Relaxed structures: Sc2Hf2CoIrCu2

Biaxial strain was applied to Sc2Hf2CoIrCu2 in the (100) plane. Positive strain is tensile. Indices refer to the conventional cell of the ordered crystal (P-4m2). On the cubic axes of the simpler crystal in which Co and Ir aren't told apart, (100) is of the type {110}. The atoms and the rest of the lattice relaxed, so that the only stress is the imposed one.

Sc2Hf2CoIrCu2 (P-4m2), +1.5% biaxial strain in the (100) plane, relaxed in r2SCAN (VASP):
{"group": "Pmm2", "cell": {"a": 4.46, "b": 4.592, "c": 6.51}, "sites": [["Co", "1b", 0, 0.5, 0.249], ["Cu", "1b", 0, 0.5, 0.7504], ["Cu", "1c", 0.5, 0, 0.2497], ["Hf", "1a", 0, 0, 0.4969], ["Hf", "1d", 0.5, 0.5, 0.0059], ["Ir", "1c", 0.5, 0, 0.7497], ["Sc", "1a", 0, 0, 0.0048], ["Sc", "1d", 0.5, 0.5, 0.4935]]}

Sc2Hf2CoIrCu2 (P-4m2), +1.5% biaxial strain in the (100) plane, relaxed in PBEsol (VASP):
{"group": "Pmm2", "cell": {"a": 4.426, "b": 4.558, "c": 6.466}, "sites": [["Co", "1b", 0, 0.5, 0.2498], ["Cu", "1b", 0, 0.5, 0.7498], ["Cu", "1c", 0.5, 0, 0.2494], ["Hf", "1a", 0, 0, 0.4961], ["Hf", "1d", 0.5, 0.5, 0.0066], ["Ir", "1c", 0.5, 0, 0.7502], ["Sc", "1a", 0, 0, 0.0043], ["Sc", "1d", 0.5, 0.5, 0.4937]]}

Sc2Hf2CoIrCu2 (P-4m2), +3% biaxial strain in the (100) plane, relaxed in r2SCAN (VASP):
{"group": "Pmm2", "cell": {"a": 4.394, "b": 4.659, "c": 6.606}, "sites": [["Co", "1b", 0, 0.5, 0.2475], ["Cu", "1b", 0, 0.5, 0.7508], ["Cu", "1c", 0.5, 0, 0.2499], ["Hf", "1a", 0, 0, 0.4991], ["Hf", "1d", 0.5, 0.5, 0.0075], ["Ir", "1c", 0.5, 0, 0.7491], ["Sc", "1a", 0, 0, 0.004], ["Sc", "1d", 0.5, 0.5, 0.4921]]}

Sc2Hf2CoIrCu2 (P-4m2), +3% biaxial strain in the (100) plane, relaxed in PBEsol (VASP):
{"group": "Pmm2", "cell": {"a": 4.359, "b": 4.625, "c": 6.561}, "sites": [["Co", "1b", 0, 0.5, 0.2488], ["Cu", "1b", 0, 0.5, 0.7501], ["Cu", "1c", 0.5, 0, 0.2492], ["Hf", "1a", 0, 0, 0.4981], ["Hf", "1d", 0.5, 0.5, 0.0082], ["Ir", "1c", 0.5, 0, 0.7501], ["Sc", "1a", 0, 0, 0.0033], ["Sc", "1d", 0.5, 0.5, 0.4921]]}

Sc2Hf2CoIrCu2 (P-4m2), +4.5% biaxial strain in the (100) plane, relaxed in r2SCAN (VASP):
{"group": "Pmm2", "cell": {"a": 4.33, "b": 4.727, "c": 6.703}, "sites": [["Co", "1b", 0, 0.5, 0.246], ["Cu", "1b", 0, 0.5, 0.7511], ["Cu", "1c", 0.5, 0, 0.2502], ["Hf", "1a", 0, 0, 0.5013], ["Hf", "1d", 0.5, 0.5, 0.0093], ["Ir", "1c", 0.5, 0, 0.7487], ["Sc", "1a", 0, 0, 0.003], ["Sc", "1d", 0.5, 0.5, 0.4905]]}

Sc2Hf2CoIrCu2 (P-4m2), +4.5% biaxial strain in the (100) plane, relaxed in PBEsol (VASP):
{"group": "Pmm2", "cell": {"a": 4.294, "b": 4.693, "c": 6.657}, "sites": [["Co", "1b", 0, 0.5, 0.248], ["Cu", "1b", 0, 0.5, 0.75], ["Cu", "1c", 0.5, 0, 0.2491], ["Hf", "1a", 0, 0, 0.5002], ["Hf", "1d", 0.5, 0.5, 0.0101], ["Ir", "1c", 0.5, 0, 0.7502], ["Sc", "1a", 0, 0, 0.0021], ["Sc", "1d", 0.5, 0.5, 0.4903]]}

Sc2Hf2CoIrCu2 (P-4m2), +4.5% biaxial strain in the (100) plane, other dimensions held, relaxed in r2SCAN (VASP):
{"group": "Pmm2", "cell": {"a": 4.524, "b": 4.727, "c": 6.703}, "sites": [["Co", "1b", 0, 0.5, 0.2445], ["Cu", "1b", 0, 0.5, 0.7531], ["Cu", "1c", 0.5, 0, 0.2513], ["Hf", "1a", 0, 0, 0.5017], ["Hf", "1d", 0.5, 0.5, 0.0049], ["Ir", "1c", 0.5, 0, 0.7471], ["Sc", "1a", 0, 0, 0.0043], ["Sc", "1d", 0.5, 0.5, 0.493]]}

Sc2Hf2CoIrCu2 (P-4m2), +4.5% biaxial strain in the (100) plane, other dimensions held, relaxed in PBEsol (VASP):
{"group": "Pmm2", "cell": {"a": 4.49, "b": 4.693, "c": 6.657}, "sites": [["Co", "1b", 0, 0.5, 0.2454], ["Cu", "1b", 0, 0.5, 0.7523], ["Cu", "1c", 0.5, 0, 0.251], ["Hf", "1a", 0, 0, 0.5006], ["Hf", "1d", 0.5, 0.5, 0.0059], ["Ir", "1c", 0.5, 0, 0.7481], ["Sc", "1a", 0, 0, 0.0036], ["Sc", "1d", 0.5, 0.5, 0.4932]]}
